Relaxed structures: ZrPtNi2Si4

Hydrostatic pressure was applied to ZrPtNi2Si4. The atoms and the lattice relaxed at each pressure.

ZrPtNi2Si4 (Pm), at 4 GPa, relaxed in PBEsol (VASP):
{"group": "Pm", "cell": {"a": 4.781, "b": 3.596, "c": 6.333, "beta": 95.47}, "sites": [["Ni", "1a", 0.6811, 0, 0.4979], ["Ni", "1b", 0.3338, 0.5, 0.4833], ["Pt", "1a", 0.7464, 0, 0.0662], ["Si", "1a", 0.1252, 0, 0.6495], ["Si", "1a", 0.2919, 0, 0.2612], ["Si", "1b", 0.7162, 0.5, 0.7529], ["Si", "1b", 0.8643, 0.5, 0.329], ["Zr", "1b", 0.2411, 0.5, 0.9599]]}

ZrPtNi2Si4 (Pm), at 8 GPa, relaxed in PBEsol (VASP):
{"group": "Pm", "cell": {"a": 4.688, "b": 3.616, "c": 6.266, "beta": 95.2}, "sites": [["Ni", "1a", 0.679, 0, 0.5007], ["Ni", "1b", 0.3346, 0.5, 0.4804], ["Pt", "1a", 0.7501, 0, 0.065], ["Si", "1a", 0.1307, 0, 0.6525], ["Si", "1a", 0.2812, 0, 0.2614], ["Si", "1b", 0.7222, 0.5, 0.7508], ["Si", "1b", 0.8556, 0.5, 0.3276], ["Zr", "1b", 0.2466, 0.5, 0.9614]]}

ZrPtNi2Si4 (Pm), at 16 GPa, relaxed in PBEsol (VASP):
{"group": "Pm", "cell": {"a": 4.203, "b": 4.056, "c": 6.007, "beta": 92.0}, "sites": [["Ni", "1a", 0.5569, 0, 0.6419], ["Ni", "1b", 0.2983, 0.5, 0.4585], ["Pt", "1a", 0.8224, 0, 0.058], ["Si", "1a", 0.0702, 0, 0.6909], ["Si", "1a", 0.336, 0, 0.2791], ["Si", "1b", 0.7898, 0.5, 0.652], ["Si", "1b", 0.8124, 0.5, 0.2645], ["Zr", "1b", 0.314, 0.5, 0.9551]]}
